Magnetic moments of Mn3Cr4O6F6 (I-43m)

The starting structure is that of Zn3Sb4O6F6 (I-43m), with Sb replaced by Cr, and Zn replaced by Mn.

VASP relaxed the atoms and the lattice in PBE+U, with PBE PAW potentials (O, F, Cr_pv, Mn_pv), a 520 eV cutoff, Gaussian smearing of 0.05 eV, U = 3.7 eV on Cr d, U = 3.9 eV on Mn d and 4×4×4 k-points along the computed cell's own vectors. r2SCAN was run once at that geometry, with no U, from the same starting spins. Its potential for Cr has the 3p shell in the core. The spins are collinear and spin–orbit coupling is left out, so no moment has an orbital part. An atom's moment is the part within a sphere round it, so the atoms' moments needn't add up to the cell's. In a test, such moments on V to Ni lay typically 0.2 to 0.4 μB from measured ordered moments. In a test, a search of spin orders like the one below ended with antiparallel spins for three in four known antiferromagnets, and with parallel ones for seven in eight ferromagnets.

Computing times, on virtual CPUs of a shared server
Method | k-points | Work | Runs | Total CPU time
PBE+U (VASP) | 4×4×4 | 1 cell of 19 atoms, relaxed | 5 | 2.2 h
r2SCAN (VASP) | 4×4×4 | 1 cell of 19 atoms, fixed geometry | 1 | 39 min
A total includes any relaxation, mostly from another method's geometry, and further runs for band edges, spin states, other properties or references, whose cells and meshes can differ.

A machine-learned potential finds that the relaxed structure, once disturbed, distorts and gains about 273 meV per atom or more. The PBE+U formation energy is against the pure elements, each relaxed by the same method but with no U on Cr or Mn. It includes the fitted corrections of Wang et al. (2021) that the Materials Project uses: −0.687 eV for each O, −0.462 eV for each F, −1.999 eV for each Cr and −1.668 eV for each Mn. In a test on known compounds, such values lay typically 0.05 eV per atom from measured enthalpies, and over 0.18 in one case of ten. It doesn't show whether the crystal is stable against other compounds.

The crystal is cubic (I-43m). Its 19-atom cell in POSCAR format:
Mn3Cr4O6F6
1.0
-4.2065 4.2065 4.2065
4.2065 -4.2065 4.2065
4.2065 4.2065 -4.2065
O F Cr Mn
6 6 4 3
Direct
0 0.7505 0.7505
0.2495 0 0.2495
0 0.2495 0.2495
0.7505 0 0.7505
0.2495 0.2495 0
0.7505 0.7505 0
0.25 0.75 0.5
0.75 0.25 0.5
0.5 0.25 0.75
0.5 0.75 0.25
0.75 0.5 0.25
0.25 0.5 0.75
0.2672 0 0
0 0 0.2672
0 0.2672 0
0.7328 0.7328 0.7328
0 0.5 0.5
0.5 0 0.5
0.5 0.5 0

Spin moments in μB, in the same order of atoms:
PBE+U: −0.15 −0.15 −0.15 −0.15 −0.15 −0.15 0.04 0.04 0.04 0.04 0.04 0.04 3.21 3.21 3.21 3.21 4.57 4.57 4.57
r2SCAN: −0.10 −0.10 −0.10 −0.10 −0.10 −0.10 0.06 0.06 0.06 0.06 0.06 0.06 3.16 3.16 3.16 3.16 4.44 4.44 4.44

Property | Method and value
Net spin moment of the 19-atom cell | PBE+U gives 27.00 μB, r2SCAN gives 27.00 μB
Formation energy | PBE+U gives −2.216 eV/atom
Volume | PBE+U gives 15.67 Å³ per atom

In PBE+U the state given has parallel spins, and a gap at the computed k-points. Its spins started with sizes of 4 μB on Cr and 5 μB on Mn. The crystal was first relaxed from a start with parallel spins, and two other patterns of signs were then tried at that geometry. The first state is the one given. The nearest other had antiparallel spins that don't cancel, with a net moment of 5.00 μB for this cell, and lay 70 meV per atom of Cr or Mn above it. An order that wasn't tried may lie lower. The relaxation kept the symmetry of the atoms and their starting spins. Any distortions of under 0.02 Å were then averaged out.